Relaxed structures: Sc4GaC2Sb

In Sc4GaC2Sb, every Sb atom was replaced by Pb or Bi. Each began in the structure of Sc4GaC2Sb, and the atoms and the lattice relaxed within its symmetry.

Sc4GaC2Sb (P-6m2), relaxed in PBEsol (our DFT code):
{"group": "P-6m2", "cell": {"a": 3.324, "c": 14.306}, "sites": [["C", "2i", "2/3", "1/3", 0.2502], ["Ga", "1a", 0, 0, 0], ["Sb", "1d", "1/3", "2/3", 0.5], ["Sc", "2g", 0, 0, 0.3309], ["Sc", "2h", "1/3", "2/3", 0.1613]]}

Sc4GaC2Sb (P-6m2), relaxed in BEEF-vdW (VASP):
{"group": "P-6m2", "cell": {"a": 3.37, "c": 14.483}, "sites": [["C", "2i", "2/3", "1/3", 0.2503], ["Ga", "1a", 0, 0, 0], ["Sb", "1d", "1/3", "2/3", 0.5], ["Sc", "2g", 0, 0, 0.3302], ["Sc", "2h", "1/3", "2/3", 0.1617]]}

Sc4GaC2Sb (P-6m2), relaxed in r2SCAN+rVV10 (our DFT code):
{"group": "P-6m2", "cell": {"a": 3.355, "c": 14.311}, "sites": [["C", "2i", "2/3", "1/3", 0.2502], ["Ga", "1a", 0, 0, 0], ["Sb", "1d", "1/3", "2/3", 0.5], ["Sc", "2g", 0, 0, 0.3306], ["Sc", "2h", "1/3", "2/3", 0.1602]]}

Sc4GaC2Sb (P-6m2), relaxed in HSE06 (our DFT code):
{"group": "P-6m2", "cell": {"a": 3.356, "c": 14.389}, "sites": [["C", "2i", "2/3", "1/3", 0.2514], ["Ga", "1a", 0, 0, 0], ["Sb", "1d", "1/3", "2/3", 0.5], ["Sc", "2g", 0, 0, 0.3313], ["Sc", "2h", "1/3", "2/3", 0.1626]]}

Sc4GaC2Sb (P-6m2), relaxed in LDA (SIESTA):
{"group": "P-6m2", "cell": {"a": 3.299, "c": 14.15}, "sites": [["C", "2i", "2/3", "1/3", 0.2497], ["Ga", "1a", 0, 0, 0], ["Sb", "1d", "1/3", "2/3", 0.5], ["Sc", "2g", 0, 0, 0.3307], ["Sc", "2h", "1/3", "2/3", 0.1603]]}

Sc4GaC2Pb (P-6m2), relaxed in PBEsol (our DFT code):
{"group": "P-6m2", "cell": {"a": 3.324, "c": 14.664}, "sites": [["C", "2i", "2/3", "1/3", 0.2445], ["Ga", "1a", 0, 0, 0], ["Pb", "1d", "1/3", "2/3", 0.5], ["Sc", "2g", 0, 0, 0.3239], ["Sc", "2h", "1/3", "2/3", 0.1581]]}

Sc4GaC2Pb (P-6m2), relaxed in BEEF-vdW (VASP):
{"group": "P-6m2", "cell": {"a": 3.374, "c": 14.88}, "sites": [["C", "2i", "2/3", "1/3", 0.2438], ["Ga", "1a", 0, 0, 0], ["Pb", "1d", "1/3", "2/3", 0.5], ["Sc", "2g", 0, 0, 0.322], ["Sc", "2h", "1/3", "2/3", 0.1578]]}

Sc4GaC2Pb (P-6m2), relaxed in r2SCAN+rVV10 (our DFT code):
{"group": "P-6m2", "cell": {"a": 3.349, "c": 14.679}, "sites": [["C", "2i", "2/3", "1/3", 0.2447], ["Ga", "1a", 0, 0, 0], ["Pb", "1d", "1/3", "2/3", 0.5], ["Sc", "2g", 0, 0, 0.324], ["Sc", "2h", "1/3", "2/3", 0.1576]]}

Sc4GaC2Pb (P-6m2), relaxed in HSE06 (our DFT code):
{"group": "P-6m2", "cell": {"a": 3.354, "c": 14.763}, "sites": [["C", "2i", "2/3", "1/3", 0.2451], ["Ga", "1a", 0, 0, 0], ["Pb", "1d", "1/3", "2/3", 0.5], ["Sc", "2g", 0, 0, 0.3233], ["Sc", "2h", "1/3", "2/3", 0.1586]]}

Sc4GaC2Bi (P-6m2), relaxed in r2SCAN (our DFT code):
{"group": "P-6m2", "cell": {"a": 3.384, "c": 14.532}, "sites": [["Bi", "1d", "1/3", "2/3", 0.5], ["C", "2i", "2/3", "1/3", 0.2464], ["Ga", "1a", 0, 0, 0], ["Sc", "2g", 0, 0, 0.3235], ["Sc", "2h", "1/3", "2/3", 0.1569]]}

Sc4GaC2Bi (P-6m2), relaxed in PBEsol (our DFT code):
{"group": "P-6m2", "cell": {"a": 3.346, "c": 14.482}, "sites": [["Bi", "1d", "1/3", "2/3", 0.5], ["C", "2i", "2/3", "1/3", 0.2464], ["Ga", "1a", 0, 0, 0], ["Sc", "2g", 0, 0, 0.3242], ["Sc", "2h", "1/3", "2/3", 0.1579]]}

Sc4GaC2Bi (P-6m2), relaxed in BEEF-vdW (VASP):
{"group": "P-6m2", "cell": {"a": 3.395, "c": 14.697}, "sites": [["Bi", "1d", "1/3", "2/3", 0.5], ["C", "2i", "2/3", "1/3", 0.2459], ["Ga", "1a", 0, 0, 0], ["Sc", "2g", 0, 0, 0.3225], ["Sc", "2h", "1/3", "2/3", 0.1578]]}

Sc4GaC2Bi (P-6m2), relaxed in r2SCAN+rVV10 (our DFT code):
{"group": "P-6m2", "cell": {"a": 3.375, "c": 14.476}, "sites": [["Bi", "1d", "1/3", "2/3", 0.5], ["C", "2i", "2/3", "1/3", 0.2467], ["Ga", "1a", 0, 0, 0], ["Sc", "2g", 0, 0, 0.3242], ["Sc", "2h", "1/3", "2/3", 0.1569]]}

Sc4GaC2Bi (P-6m2), relaxed in HSE06 (our DFT code):
{"group": "P-6m2", "cell": {"a": 3.379, "c": 14.534}, "sites": [["Bi", "1d", "1/3", "2/3", 0.5], ["C", "2i", "2/3", "1/3", 0.2473], ["Ga", "1a", 0, 0, 0], ["Sc", "2g", 0, 0, 0.324], ["Sc", "2h", "1/3", "2/3", 0.1578]]}

Sc4GaC2Bi (P-6m2), relaxed in LDA (SIESTA):
{"group": "P-6m2", "cell": {"a": 3.321, "c": 14.32}, "sites": [["Bi", "1d", "1/3", "2/3", 0.5], ["C", "2i", "2/3", "1/3", 0.246], ["Ga", "1a", 0, 0, 0], ["Sc", "2g", 0, 0, 0.3243], ["Sc", "2h", "1/3", "2/3", 0.1571]]}

Sc4GaC2Bi (P-6m2), held on the lattice of Sc4GaC2Sb, relaxed in r2SCAN (our DFT code):
{"group": "P-6m2", "cell": {"a": 3.364, "c": 14.358}, "sites": [["Bi", "1d", "1/3", "2/3", 0.5], ["C", "2i", "2/3", "1/3", 0.2465], ["Ga", "1a", 0, 0, 0], ["Sc", "2g", 0, 0, 0.3244], ["Sc", "2h", "1/3", "2/3", 0.1563]]}

Sc4GaC2Bi (P-6m2), held on the lattice of Sc4GaC2Sb, relaxed in PBEsol (our DFT code):
{"group": "P-6m2", "cell": {"a": 3.324, "c": 14.307}, "sites": [["Bi", "1d", "1/3", "2/3", 0.5], ["C", "2i", "2/3", "1/3", 0.2465], ["Ga", "1a", 0, 0, 0], ["Sc", "2g", 0, 0, 0.3251], ["Sc", "2h", "1/3", "2/3", 0.1572]]}

Sc4GaC2Bi (P-6m2), held on the lattice of Sc4GaC2Sb, relaxed in BEEF-vdW (VASP):
{"group": "P-6m2", "cell": {"a": 3.371, "c": 14.482}, "sites": [["Bi", "1d", "1/3", "2/3", 0.5], ["C", "2i", "2/3", "1/3", 0.246], ["Ga", "1a", 0, 0, 0], ["Sc", "2g", 0, 0, 0.3236], ["Sc", "2h", "1/3", "2/3", 0.157]]}

Sc4GaC2Bi (P-6m2), held on the lattice of Sc4GaC2Sb, relaxed in r2SCAN+rVV10 (our DFT code):
{"group": "P-6m2", "cell": {"a": 3.354, "c": 14.312}, "sites": [["Bi", "1d", "1/3", "2/3", 0.5], ["C", "2i", "2/3", "1/3", 0.2467], ["Ga", "1a", 0, 0, 0], ["Sc", "2g", 0, 0, 0.325], ["Sc", "2h", "1/3", "2/3", 0.1564]]}

Sc4GaC2Bi (P-6m2), held on the lattice of Sc4GaC2Sb, relaxed in HSE06 (our DFT code):
{"group": "P-6m2", "cell": {"a": 3.356, "c": 14.389}, "sites": [["Bi", "1d", "1/3", "2/3", 0.5], ["C", "2i", "2/3", "1/3", 0.2474], ["Ga", "1a", 0, 0, 0], ["Sc", "2g", 0, 0, 0.3249], ["Sc", "2h", "1/3", "2/3", 0.1574]]}
